Relaxed structures: InAlPAs

In strained InAlPAs, one In atom in 7 was replaced by Mg, Zn or Sn. All runs used one cell of 28 atoms, in which the atoms and the lattice normal to the strained plane relaxed.

Mg substituting for In in InAlPAs (R3m), under -1.5% of biaxial strain in the (0001) plane (on the ordered crystal's own axes), 1 in 7, relaxed in PBEsol (GPAW):
{"group": "R3", "cell": {"a": 10.619, "c": 20.342}, "sites": [["Al", "3a", 0, 0, 0.5754], ["Al", "9b", 0.0481, 0.2389, 0.2409], ["Al", "9b", 0.1431, 0.7138, 0.5729], ["As", "3a", 0, 0, 0.4541], ["As", "9b", 0.0436, 0.224, 0.1211], ["As", "9b", 0.1417, 0.7169, 0.4522], ["In", "9b", 0.0502, 0.2432, 0.7349], ["In", "9b", 0.1469, 0.723, 0.0676], ["Mg", "3a", 0, 0, 0.0582], ["P", "3a", 0, 0, 0.9369], ["P", "9b", 0.0486, 0.2389, 0.6096], ["P", "9b", 0.1431, 0.7151, 0.9425]]}

Zn substituting for In in InAlPAs (R3m), under -1.5% of biaxial strain in the (0001) plane (on the ordered crystal's own axes), 1 in 7, relaxed in PBEsol (GPAW):
{"group": "R3", "cell": {"a": 10.619, "c": 20.156}, "sites": [["Al", "3a", 0, 0, 0.5748], ["Al", "9b", 0.0472, 0.2368, 0.2394], ["Al", "9b", 0.1452, 0.7133, 0.575], ["As", "3a", 0, 0, 0.4533], ["As", "9b", 0.0422, 0.2181, 0.118], ["As", "9b", 0.1437, 0.7162, 0.4532], ["In", "9b", 0.0499, 0.2436, 0.734], ["In", "9b", 0.1447, 0.7218, 0.0682], ["P", "3a", 0, 0, 0.9461], ["P", "9b", 0.0473, 0.2389, 0.608], ["P", "9b", 0.1426, 0.7145, 0.9423], ["Zn", "3a", 0, 0, 0.0617]]}

Sn substituting for In in InAlPAs (R3m), under -1.5% of biaxial strain in the (0001) plane (on the ordered crystal's own axes), 1 in 7, relaxed in PBEsol (GPAW):
{"group": "R3", "cell": {"a": 10.619, "c": 20.375}, "sites": [["Al", "3a", 0, 0, 0.573], ["Al", "9b", 0.0474, 0.2371, 0.2413], ["Al", "9b", 0.1427, 0.7152, 0.5735], ["As", "3a", 0, 0, 0.4529], ["As", "9b", 0.0478, 0.2412, 0.1208], ["As", "9b", 0.145, 0.7175, 0.4538], ["In", "9b", 0.0507, 0.2368, 0.7328], ["In", "9b", 0.1418, 0.7124, 0.0661], ["P", "3a", 0, 0, 0.9419], ["P", "9b", 0.0471, 0.2377, 0.6079], ["P", "9b", 0.1424, 0.7144, 0.9413], ["Sn", "3a", 0, 0, 0.0699]]}
